Relaxed structures: HfZrTaSe6

One point defect at a time was put into a sheet of HfZrTaSe6: Se vacancy (next to 2 Ta and 1 Zr); Se vacancy (next to 2 Hf and 1 Ta); Se vacancy (next to 1 Hf and 2 Zr). The perfect cell has 27 atoms. Its lattice was held, and the atoms relaxed.

A sheet of HfZrTaSe6, relaxed in PBEsol:
27
Lattice="2.0432 -10.6442 0 8.2194 7.0959 0 0 0 16.2826" pbc="T T F"
Se 3.427 -6.7 6.51
Se 2.746 -3.152 6.51
Se 8.812 -1.987 6.521
Se 2.065 0.396 6.51
Se 8.131 1.561 6.521
Se 7.45 5.109 6.521
Se 6.209 -4.326 6.554
Se 5.528 -0.778 6.554
Se 4.847 2.77 6.554
Hf 4.114 -4.729 8.128
Zr 10.244 -3.552 8.146
Ta 6.85 -2.364 8.142
Hf 3.433 -1.181 8.128
Zr 9.562 -0.004 8.146
Ta 6.169 1.184 8.142
Hf 2.752 2.368 8.128
Zr 8.881 3.544 8.146
Ta 5.488 4.732 8.142
Se 5.526 -6.297 9.734
Se 8.146 -3.955 9.74
Se 4.845 -2.749 9.734
Se 7.465 -0.407 9.74
Se 4.164 0.799 9.734
Se 6.784 3.142 9.74
Se 2.754 -8.668 9.77
Se 2.072 -5.12 9.77
Se 1.391 -1.572 9.77

A neutral Se vacancy (next to 2 Ta and 1 Zr) in a sheet of HfZrTaSe6, 27-atom cell, relaxed in PBEsol:
26
Lattice="2.0432 -10.6442 0 8.2194 7.0959 0 0 0 16.2826" pbc="T T F"
Se 6.058 -4.199 6.365
Se 2.834 -3.135 6.438
Se 5.435 -0.953 6.365
Se 8.84 -1.982 6.516
Se 3.443 -6.713 6.553
Se 2.075 0.414 6.553
Se 8.087 1.582 6.631
Se 7.417 5.073 6.631
Se 5 2.799 6.816
Ta 7.308 -5.504 7.989
Zr 0.927 -3.501 8.03
Ta 6.113 0.722 7.989
Ta 6.796 -2.374 8.118
Hf 4.128 -4.717 8.182
Zr 10.227 -3.534 8.165
Hf 3.45 -1.186 8.182
Zr 9.554 -0.026 8.165
Hf 2.775 2.372 8.159
Se 5.609 -6.262 9.74
Se 4.253 0.798 9.74
Se 2.763 -8.667 9.794
Se 2.029 -5.097 9.778
Se 8.127 -3.927 9.77
Se 4.831 -2.751 9.768
Se 1.36 -1.61 9.778
Se 7.458 -0.439 9.77

A neutral Se vacancy (next to 2 Hf and 1 Ta) in a sheet of HfZrTaSe6, 27-atom cell, relaxed in PBEsol:
26
Lattice="2.0432 -10.6442 0 8.2194 7.0959 0 0 0 16.2826" pbc="T T F"
Se 3.361 -6.595 6.439
Se 2.724 -3.274 6.439
Se 8.335 1.6 6.362
Se 8.819 -1.999 6.527
Se 2.074 0.398 6.528
Se 7.452 5.122 6.527
Se 6.211 -4.326 6.608
Se 5.494 -0.693 6.692
Se 4.847 2.678 6.692
Hf 4.583 -8.121 7.965
Hf 3.294 -1.404 7.965
Ta 6.548 1.257 8.002
Hf 4.119 -4.728 8.237
Zr 10.238 -3.553 8.192
Ta 6.911 -2.348 8.152
Zr 9.51 0.019 8.188
Zr 8.841 3.504 8.188
Ta 5.551 4.74 8.152
Se 5.501 -6.391 9.709
Se 4.787 -2.671 9.709
Se 2.801 -8.664 9.775
Se 2.059 -5.123 9.824
Se 8.135 -3.957 9.775
Se 1.437 -1.559 9.775
Se 7.383 -0.375 9.781
Se 6.719 3.082 9.781

A neutral Se vacancy (next to 1 Hf and 2 Zr) in a sheet of HfZrTaSe6, 27-atom cell, relaxed in PBEsol:
26
Lattice="2.0432 -10.6442 0 8.2194 7.0959 0 0 0 16.2826" pbc="T T F"
Se 8.097 1.669 6.404
Se 5.029 2.805 6.355
Se 7.459 4.995 6.404
Se 3.403 -6.797 6.647
Se 6.208 -4.336 6.607
Se 2.756 -3.15 6.568
Se 8.82 -1.986 6.561
Se 5.523 -0.77 6.607
Se 2.007 0.478 6.647
Zr 9.317 0.168 7.996
Hf 3.161 2.446 7.962
Zr 8.036 6.841 7.996
Hf 4.105 -4.774 8.164
Ta 6.82 -2.37 8.188
Hf 3.407 -1.142 8.164
Ta 6.201 1.281 8.168
Zr 8.864 3.541 8.203
Ta 5.553 4.654 8.168
Se 5.533 -6.331 9.753
Se 2.038 -5.21 9.773
Se 8.151 -3.953 9.763
Se 4.825 -2.753 9.756
Se 1.326 -1.502 9.773
Se 7.47 -0.406 9.763
Se 4.157 0.833 9.753
Se 6.803 3.145 9.814
